Relaxed structures: InGaNAs

In InGaNAs, every N atom was replaced by P or Sb. Each began in the structure of InGaNAs, and the atoms and the lattice relaxed within its symmetry.

InGaNAs (Pmc21), relaxed in r2SCAN (our DFT code):
{"group": "Pmc2_1", "cell": {"a": 3.815, "b": 6.543, "c": 5.985}, "sites": [["As", "2b", 0.5, 0.1875, 0.6031], ["Ga", "2a", 0, 0.3769, 0.4636], ["In", "2b", 0.5, 0.2123, 0.04], ["N", "2a", 0, 0.3664, 0.1333]]}

InGaNAs (Pmc21), relaxed in vdW-DF3-opt1 (Quantum ESPRESSO):
{"group": "Pmc2_1", "cell": {"a": 3.81, "b": 6.553, "c": 6.006}, "sites": [["As", "2b", 0.5, 0.1858, 0.6038], ["Ga", "2a", 0, 0.3762, 0.4635], ["In", "2b", 0.5, 0.2134, 0.0393], ["N", "2a", 0, 0.3666, 0.1334]]}

InGaPAs (Pmc21), relaxed in r2SCAN (our DFT code):
{"group": "Pmc2_1", "cell": {"a": 4.076, "b": 7.079, "c": 6.697}, "sites": [["As", "2b", 0.5, 0.1815, 0.6087], ["Ga", "2a", 0, 0.3451, 0.4923], ["In", "2b", 0.5, 0.1771, 0.0022], ["P", "2a", 0, 0.3504, 0.1368]]}

InGaPAs (Pmc21), relaxed in PBEsol (our DFT code):
{"group": "Pmc2_1", "cell": {"a": 4.065, "b": 7.053, "c": 6.673}, "sites": [["As", "2b", 0.5, 0.1814, 0.6088], ["Ga", "2a", 0, 0.3451, 0.4922], ["In", "2b", 0.5, 0.1773, 0.0025], ["P", "2a", 0, 0.3501, 0.1365]]}

InGaPAs (Pmc21), relaxed in vdW-DF3-opt1 (Quantum ESPRESSO):
{"group": "Pmc2_1", "cell": {"a": 4.076, "b": 7.075, "c": 6.701}, "sites": [["As", "2b", 0.5, 0.1812, 0.609], ["Ga", "2a", 0, 0.3452, 0.492], ["In", "2b", 0.5, 0.1776, 0.0023], ["P", "2a", 0, 0.3503, 0.1367]]}

InGaSbAs (Pmc21), relaxed in r2SCAN (our DFT code):
{"group": "Pmc2_1", "cell": {"a": 4.286, "b": 7.489, "c": 7.137}, "sites": [["As", "2b", 0.5, 0.1745, 0.6107], ["Ga", "2a", 0, 0.3244, 0.5094], ["In", "2b", 0.5, 0.1572, 0.9823], ["Sb", "2a", 0, 0.344, 0.1376]]}

InGaSbAs (Pmc21), relaxed in PBEsol (our DFT code):
{"group": "Pmc2_1", "cell": {"a": 4.274, "b": 7.452, "c": 7.103}, "sites": [["As", "2b", 0.5, 0.1744, 0.6106], ["Ga", "2a", 0, 0.3239, 0.5096], ["In", "2b", 0.5, 0.1576, 0.9823], ["Sb", "2a", 0, 0.344, 0.1375]]}

InGaSbAs (Pmc21), relaxed in vdW-DF3-opt1 (Quantum ESPRESSO):
{"group": "Pmc2_1", "cell": {"a": 4.288, "b": 7.471, "c": 7.132}, "sites": [["As", "2b", 0.5, 0.1744, 0.6106], ["Ga", "2a", 0, 0.3245, 0.5094], ["In", "2b", 0.5, 0.1581, 0.9822], ["Sb", "2a", 0, 0.3437, 0.1378]]}
